Computed properties of TiReS2Se2 (R3m)

This crystal was derived from MoReS2Se2 (R3m; itself made from MoS2 by substitution) by replacing Mo by W, then replacing W by Ti.

Structure relaxed by PBE+D3(BJ) in the program VASP.

Computing times, on virtual CPUs of a shared server
Method | k-points | One run
PBE+D3(BJ) (VASP) | 13×13×13 | 4.6 min on 2 CPUs
One run is the wall time to compute the 6-atom cell from scratch, at fixed geometry with those k-points, plus any analysis of its bands, orbitals and charges, which differs between methods.

A machine-learned potential finds that this structure, once disturbed, distorts and gains at least 18 meV per atom. The density of states is a broadened average over interpolated bands, and can be 20% or more from the value at the Fermi level itself. The formation energy's elemental references include the S8 molecule.

The crystal is trigonal (R3m). Its primitive cell in extended XYZ format, in Å:
6
Lattice="-3.3251 0 0 1.6625 -2.8796 0 1.6625 0.9599 11.6459" pbc="T T T"
S 0 0 10.207
S 0 -1.92 4.237
Se -1.663 -0.96 1.632
Se 0 -1.92 7.369
Ti -1.663 -0.96 5.705
Re 0 -1.92 11.634

Property | PBE+D3(BJ)
Formation energy (eV/atom) | −0.715
Volume per atom (Å³) | 18.58
Density of states at E_F (states/eV per atom) | 0.69

It has no band gap in PBE+D3(BJ), and the states at the Fermi level are mainly Re d and Ti d. Local-orbital optB88-vdW in the program CP2K disagrees on the volume per atom, giving 19.98 Å³.